Relaxed structures: Ba3O2S

In Ba3O2S, every S atom was replaced by Se or Te. Each began in the structure of Ba3O2S, and the atoms and the lattice relaxed within its symmetry.

Ba3O2S (P-3m1), relaxed in PBEsol (VASP):
{"group": "P-3m1", "cell": {"a": 4.055, "c": 10.046}, "sites": [["Ba", "1a", 0, 0, 0], ["Ba", "2d", "1/3", "2/3", 0.3026], ["O", "2d", "1/3", "2/3", 0.8484], ["S", "1b", 0, 0, 0.5]]}

Ba3O2S (P-3m1), relaxed in r2SCAN (VASP):
{"group": "P-3m1", "cell": {"a": 4.106, "c": 10.144}, "sites": [["Ba", "1a", 0, 0, 0], ["Ba", "2d", "1/3", "2/3", 0.3024], ["O", "2d", "1/3", "2/3", 0.8486], ["S", "1b", 0, 0, 0.5]]}

Ba3O2Se (P-3m1), relaxed in HSE06 (VASP):
{"group": "P-3m1", "cell": {"a": 4.134, "c": 10.305}, "sites": [["Ba", "1a", 0, 0, 0], ["Ba", "2d", "1/3", "2/3", 0.2957], ["O", "2d", "1/3", "2/3", 0.8519], ["Se", "1b", 0, 0, 0.5]]}

Ba3O2Se (P-3m1), relaxed in PBEsol (VASP):
{"group": "P-3m1", "cell": {"a": 4.094, "c": 10.206}, "sites": [["Ba", "1a", 0, 0, 0], ["Ba", "2d", "1/3", "2/3", 0.2949], ["O", "2d", "1/3", "2/3", 0.8521], ["Se", "1b", 0, 0, 0.5]]}

Ba3O2Te (P-3m1), relaxed in PBEsol (VASP):
{"group": "P-3m1", "cell": {"a": 4.153, "c": 10.539}, "sites": [["Ba", "1a", 0, 0, 0], ["Ba", "2d", "1/3", "2/3", 0.281], ["O", "2d", "1/3", "2/3", 0.8589], ["Te", "1b", 0, 0, 0.5]]}

Ba3O2Te (P-3m1), relaxed in r2SCAN (VASP):
{"group": "P-3m1", "cell": {"a": 4.218, "c": 10.617}, "sites": [["Ba", "1a", 0, 0, 0], ["Ba", "2d", "1/3", "2/3", 0.2808], ["O", "2d", "1/3", "2/3", 0.8593], ["Te", "1b", 0, 0, 0.5]]}

Ba3O2Se (P-3m1), held on the lattice of Ba3O2S, relaxed in HSE06 (VASP):
{"group": "P-3m1", "cell": {"a": 4.093, "c": 10.138}, "sites": [["Ba", "1a", 0, 0, 0], ["Ba", "2d", "1/3", "2/3", 0.2945], ["O", "2d", "1/3", "2/3", 0.8524], ["Se", "1b", 0, 0, 0.5]]}

Ba3O2Se (P-3m1), held on the lattice of Ba3O2S, relaxed in PBEsol (VASP):
{"group": "P-3m1", "cell": {"a": 4.055, "c": 10.047}, "sites": [["Ba", "1a", 0, 0, 0], ["Ba", "2d", "1/3", "2/3", 0.2938], ["O", "2d", "1/3", "2/3", 0.8526], ["Se", "1b", 0, 0, 0.5]]}

Ba3O2Se (P-3m1), held on the lattice of Ba3O2S, relaxed in r2SCAN (VASP):
{"group": "P-3m1", "cell": {"a": 4.106, "c": 10.143}, "sites": [["Ba", "1a", 0, 0, 0], ["Ba", "2d", "1/3", "2/3", 0.2938], ["O", "2d", "1/3", "2/3", 0.8528], ["Se", "1b", 0, 0, 0.5]]}
